Crystal record: Lu2Ga2P2SbAs (P2)

Lu2Ga2P2SbAs was modelled from InGaPAs (P2221; itself made from GaAs by substitution) by replacing 50% of the As by Sb in an ordered pattern, then replacing In by Lu.

Method
Structure relaxed by r2SCAN in our DFT code. Relaxed separately: PBEsol (our DFT code), the machine-learned potential PET-OMAD-S and N12 (VASP).

Computing times, on virtual CPUs of a shared AMD EPYC server
Method | k-points | One run
r2SCAN (our DFT code) | 6×6×6 | 2.9 min on 1 CPU
PBEsol (our DFT code) | 6×6×6 | 1.9 min on 1 CPU
N12 (VASP) | 6×6×6 | not given
r2SCAN+rVV10 (our DFT code) | 6×6×6 | 1.9 min on 1 CPU
HSE06 (our DFT code) | 6×6×6 | 1.7 min on 8 CPUs
PET-OMAD-S | n/a | under 1 s on 1 CPU
One run is the wall time to compute the 8-atom cell from scratch, at fixed geometry with those k-points, plus any analysis of its bands, orbitals and charges, which differs between methods.

An atom moved by 1.0 Å as the cell relaxed, so its bonds may not be those that it was built with. The cell's proportions changed by 58% as it relaxed. The formation energy's elemental references include orthorhombic P. N12 is a nonseparable gradient functional of the Minnesota family, fitted to molecules and solids.

Properties
Property | r2SCAN | PBEsol | PET-OMAD-S | N12
Formation energy (eV/atom) | −0.599 | −0.473 | −0.487 | −0.421
Volume per atom (Å³) | 23.28 | 22.49 | 22.49 | 22.28
Highest TO phonon at Γ (cm⁻¹) | 358 | 358 | 354 | n/a

It has no band gap in r2SCAN. It has none in HSE06 either.

Stability
At 0 K, r2SCAN finds no imaginary vibration at the zone centre, though PBEsol finds a vibration that is very soft or unstable.

Structure
The crystal is monoclinic, P2 (No. 3), with a = 4.304 Å, b = 6.536 Å, c = 6.620 Å, β = 90.9°. Its sites are P 1a (0, 0.312, 0), 1b (0, 0.685, 1/2); Ga 2e (0.728, 0.506, 0.237); Sb 1d (1/2, 0.224, 1/2); As 1c (1/2, 0.791, 0); Lu 2e (0.015, 0.988, 0.246). Lu has 2 As at 2.96 to 3.02, 2 P at 2.60 to 2.67 and 2 Sb at 3.07 to 3.20 Å; Ga has 1 As at 2.62, 2 P at 2.35 to 2.39 and 1 Sb at 2.73 Å.